Crystal record: Sc2NiAl3 (P-3m1)

This crystal was built from ScAl (Pm-3m) by replacing 33.3% of the Sc by Ni in an ordered pattern.

Method
Structure relaxed by PBEsol in the program VASP. Relaxed separately: the machine-learned potential PET-OMat-S.

Computing times, on virtual CPUs of a shared server
Method | k-points | One run
PBEsol (VASP) | 9×9×7 | not given
rSCAN (GPAW) | 9×9×7 | 38 min on 4 CPUs
PET-OMat-S | n/a | under 1 s on 1 CPU
One run is the wall time to compute the 6-atom cell from scratch, at fixed geometry with those k-points, plus any analysis of its bands, orbitals and charges, which differs between methods.

A machine-learned potential finds that this structure, once disturbed, distorts and gains at least 105 meV per atom. The properties listed below are for a state with no moment on Ni. The plasma energy is the unscreened one, from the bands' slopes on the Fermi surface, which was sampled on a fine grid of its own, and not on the k-mesh. It is not the plasmon's energy, which is shifted by transitions between bands. Among metals that have been measured, Drude fits to optical data mostly come within 10% of such values for simple and noble metals. They are up to about 40% lower for transition metals and their compounds, and lower still for strongly correlated ones. The mean over directions is a root mean square, and can be far from the value in any one direction: here the values in the basal plane and along c differ by a factor of up to 1.9. The product ρλ of resistivity and mean free path follows from the Fermi surface alone, which was sampled on a fine grid of its own, and not on the k-mesh. It assumes one mean free path λ for all electrons, and gives neither ρ nor λ by itself. The smaller it is, the less resistivity a thin film's or wire's surfaces add. As a guide to real films it is rough: among metals that have been measured, fits to resistivity against thickness match it for some, and are larger for most, at times tenfold. The mean over directions is a harmonic one, and can be far from the value in any one direction: here the values in the basal plane and along c differ by a factor of up to 3.2.

Structure
The crystal is trigonal (P-3m1). Its primitive cell in JSON:
{"lattice_angstrom": [[3.1258, 0.0, 3.1258], [0.0, 3.1258, 3.1258], [-3.3292, -3.3292, 3.3292]], "species": ["Al", "Al", "Al", "Ni", "Sc", "Sc"], "fractional": [[0.0, 0.0, 0.978], [0.3333, 0.3333, 0.3333], [0.6667, 0.6667, 0.6887], [0.3333, 0.3333, 0.8333], [0.6667, 0.6667, 0.1641], [0.0, 0.0, 0.5025]]}

Stability
At 0 K, PBEsol finds no imaginary vibration at the zone centre, though PET-OMat-S finds it unstable, with imaginary vibration in a supercell of 48 atoms (down to 91i cm⁻¹).

Properties
Property | PBEsol | PET-OMat-S
Formation energy (eV/atom) | −0.389 | −0.374
Volume per atom (Å³) | 16.26 | 16.79
Drude plasma energy (mean over directions), in eV | 3.56 | n/a
Resistivity times mean free path, ρλ (mean over directions), in 10⁻¹⁶ Ω m² | 21.0 | n/a

It has no band gap in PBEsol, and the states at the Fermi level are mainly Sc d and Ni d.